Relaxed structures: SrCu5

In SrCu5, every Sr atom was replaced by Ca or Y. Each began in the structure of SrCu5, and the atoms and the lattice relaxed within its symmetry.

SrCu5 (P6/mmm), relaxed in PBEsol (VASP):
{"group": "P6/mmm", "cell": {"a": 5.193, "c": 3.957}, "sites": [["Cu", "2c", "1/3", "2/3", 0], ["Cu", "3g", 0, 0.5, 0.5], ["Sr", "1a", 0, 0, 0]]}

SrCu5 (P6/mmm), relaxed in LDA (GPAW):
{"group": "P6/mmm", "cell": {"a": 5.124, "c": 3.908}, "sites": [["Cu", "2c", "1/3", "2/3", 0], ["Cu", "3g", 0, 0.5, 0.5], ["Sr", "1a", 0, 0, 0]]}

CaCu5 (P6/mmm), relaxed in PBEsol (VASP):
{"group": "P6/mmm", "cell": {"a": 5.029, "c": 3.986}, "sites": [["Ca", "1a", 0, 0, 0], ["Cu", "2c", "1/3", "2/3", 0], ["Cu", "3g", 0, 0.5, 0.5]]}

CaCu5 (P6/mmm), relaxed in LDA (GPAW):
{"group": "P6/mmm", "cell": {"a": 4.96, "c": 3.943}, "sites": [["Ca", "1a", 0, 0, 0], ["Cu", "2c", "1/3", "2/3", 0], ["Cu", "3g", 0, 0.5, 0.5]]}

YCu5 (P6/mmm), relaxed in PBEsol (VASP):
{"group": "P6/mmm", "cell": {"a": 4.963, "c": 4.026}, "sites": [["Cu", "2c", "1/3", "2/3", 0], ["Cu", "3g", 0, 0.5, 0.5], ["Y", "1a", 0, 0, 0]]}

YCu5 (P6/mmm), relaxed in LDA (GPAW):
{"group": "P6/mmm", "cell": {"a": 4.902, "c": 3.985}, "sites": [["Cu", "2c", "1/3", "2/3", 0], ["Cu", "3g", 0, 0.5, 0.5], ["Y", "1a", 0, 0, 0]]}

CaCu5 (P6/mmm), held on the lattice of SrCu5, relaxed in PBEsol (VASP):
{"group": "P6/mmm", "cell": {"a": 5.193, "c": 3.958}, "sites": [["Ca", "1a", 0, 0, 0], ["Cu", "2c", "1/3", "2/3", 0], ["Cu", "3g", 0, 0.5, 0.5]]}

CaCu5 (P6/mmm), held on the lattice of SrCu5, relaxed in LDA (GPAW):
{"group": "P6/mmm", "cell": {"a": 5.124, "c": 3.908}, "sites": [["Ca", "1a", 0, 0, 0], ["Cu", "2c", "1/3", "2/3", 0], ["Cu", "3g", 0, 0.5, 0.5]]}

CaCu5 (P6/mmm), held on the lattice of SrCu5, relaxed in r2SCAN (GPAW):
{"group": "P6/mmm", "cell": {"a": 5.241, "c": 3.973}, "sites": [["Ca", "1a", 0, 0, 0], ["Cu", "2c", "1/3", "2/3", 0], ["Cu", "3g", 0, 0.5, 0.5]]}
